Magnetic moments of CaFeReO6 (Pc)

The starting structure is Materials Project mp-1343817.

VASP relaxed the atoms and the lattice in PBE+U, with PBE PAW potentials (O, Ca_pv, Fe_pv, Re), a 520 eV cutoff, Gaussian smearing of 0.05 eV, U = 5.3 eV on Fe d and 5×4×3 k-points along the computed cell's own vectors. r2SCAN was run once at that geometry, with no U, from the same starting spins. The spins are collinear and spin–orbit coupling is left out, so no moment has an orbital part. An atom's moment is the part within a sphere round it, so the atoms' moments needn't add up to the cell's. In a test, such moments on V to Ni lay typically 0.2 to 0.4 μB from measured ordered moments. In a test, a search of spin orders like the one below ended with antiparallel spins for three in four known antiferromagnets, and with parallel ones for seven in eight ferromagnets.

Computing times, on virtual CPUs of a shared Intel Xeon server
Method | k-points | Work | Runs | Total CPU time
PBE+U (VASP) | 5×4×3 | 1 cell of 18 atoms, relaxed | 5 | 1.9 h
r2SCAN (VASP) | 5×4×3 | 1 cell of 18 atoms, fixed geometry | 1 | 48 min
A total includes any relaxation, mostly from another method's geometry, and further runs for band edges, spin states, other properties or references, whose cells and meshes can differ.

The PBE+U formation energy is against the pure elements, each relaxed by the same method but with no U on Fe. It includes the fitted corrections of Wang et al. (2021) that the Materials Project uses: −0.687 eV for each O and −2.256 eV for each Fe. In a test on known compounds, such values lay typically 0.05 eV per atom from measured enthalpies, and over 0.18 in one case of ten. It doesn't show whether the crystal is stable against other compounds.

The crystal is monoclinic (Pc). Its 18-atom cell in fractional coordinates:
a, b, c = 5.353, 5.484, 9.334 Å; α, β, γ = 90°, 125.04°, 90°
O 0.6595 0.7671 0.7418
O 0.3206 0.2612 0.7577
O 0.3206 0.7388 0.2577
O 0.6595 0.2329 0.2418
O 0.1949 0.4585 0.9695
O 0.8283 0.9493 0.5431
O 0.8283 0.0507 0.0431
O 0.1949 0.5415 0.4695
O 0.7445 0.5201 0.0333
O 0.263 0.0385 0.4577
O 0.7445 0.4799 0.5333
O 0.263 0.9615 0.9577
Ca 0.2345 0.3053 0.2473
Ca 0.2345 0.6947 0.7473
Fe 0.9919 0.7568 0.9985
Fe 0.9919 0.2432 0.4985
Re 0.4962 0.2406 0.9986
Re 0.4962 0.7594 0.4986

Spin moments in μB, in the same order of atoms:
PBE+U: 0.06 −0.05 0.05 −0.06 0.07 −0.07 0.07 −0.07 0.09 −0.06 −0.09 0.06 0.00 0.00 4.30 −4.30 0.02 −0.02
r2SCAN: 0.08 −0.07 0.07 −0.08 0.09 −0.10 0.10 −0.09 0.12 −0.08 −0.12 0.08 0.00 0.00 4.09 −4.09 0.02 −0.02

Property | Method and value
Net spin moment of the 18-atom cell | PBE+U gives 0.00 μB, r2SCAN gives 0.00 μB
Formation energy | PBE+U gives −2.260 eV/atom
Volume | PBE+U gives 12.46 Å³ per atom

In PBE+U the state given has antiparallel spins that cancel, and a gap at the computed k-points. Its spins started with sizes of 5 μB on Fe. The crystal was first relaxed from a start with parallel spins, and one other pattern of signs was then tried at that geometry. That lay 17 meV per atom of Fe below the first state, so it was relaxed in its turn and is the one given. The first had parallel spins, with a net moment of 10.00 μB for this cell. An order that wasn't tried may lie lower. The relaxation kept the symmetry of the atoms and their starting spins. Any distortions of under 0.02 Å were then averaged out.